Relaxed structures: TaCo2Al

Films of TaCo2Al with (110) faces were cut to different thicknesses. Each has the bulk's composition, and bare surfaces. The in-plane lattice was held at the bulk's, and all atoms relaxed.

The (110) surface of TaCo2Al (P4/mmm), 3.9 Å film, relaxed in PBEsol (VASP):
8
Lattice="6.4668 0 0 0 3.927 0 0 0 14.9637" pbc="T T F"
Ta 3.233 1.963 6.355
Al 0 1.963 6.468
Co 1.739 0 6.686
Co 4.728 0 6.686
Co 1.739 1.963 8.278
Co 4.728 1.963 8.278
Al 0 0 8.496
Ta 3.233 0 8.608

The (110) surface of TaCo2Al (P4/mmm), 5.9 Å film, relaxed in PBEsol (VASP):
12
Lattice="6.4668 0 0 0 3.927 0 0 0 16.9274" pbc="T T F"
Ta 3.233 1.963 6.29
Al 0 1.963 6.417
Co 1.644 0 6.617
Co 4.823 0 6.617
Al 0 0 8.464
Ta 3.233 0 8.464
Co 1.697 1.963 8.464
Co 4.77 1.963 8.464
Co 1.644 0 10.31
Co 4.823 0 10.31
Al 0 1.963 10.511
Ta 3.233 1.963 10.637

The (110) surface of TaCo2Al (P4/mmm), 7.9 Å film, relaxed in PBEsol (VASP):
16
Lattice="6.4668 0 0 0 3.927 0 0 0 18.8911" pbc="T T F"
Al 0 1.963 6.355
Ta 3.233 1.963 6.362
Co 1.578 0 6.608
Co 4.888 0 6.608
Ta 3.233 0 8.429
Co 1.552 1.963 8.426
Co 4.914 1.963 8.426
Al 0 0 8.466
Al 0 1.963 10.425
Co 1.552 0 10.465
Co 4.914 0 10.465
Ta 3.233 1.963 10.462
Co 1.578 1.963 12.283
Co 4.888 1.963 12.283
Al 0 0 12.536
Ta 3.233 0 12.529

The (110) surface of TaCo2Al (P4/mmm), 9.8 Å film, relaxed in PBEsol (VASP):
20
Lattice="6.4668 0 0 0 3.927 0 0 0 20.8547" pbc="T T F"
Al 0 1.963 6.345
Ta 3.233 1.963 6.41
Co 1.597 0 6.608
Co 4.87 0 6.608
Al 0 0 8.432
Co 1.523 1.963 8.421
Co 4.944 1.963 8.421
Ta 3.233 0 8.482
Co 1.461 0 10.427
Co 5.006 0 10.427
Al 0 1.963 10.427
Ta 3.233 1.963 10.427
Al 0 0 12.423
Ta 3.233 0 12.373
Co 1.523 1.963 12.434
Co 4.944 1.963 12.434
Co 1.597 0 14.247
Co 4.87 0 14.247
Ta 3.233 1.963 14.445
Al 0 1.963 14.51
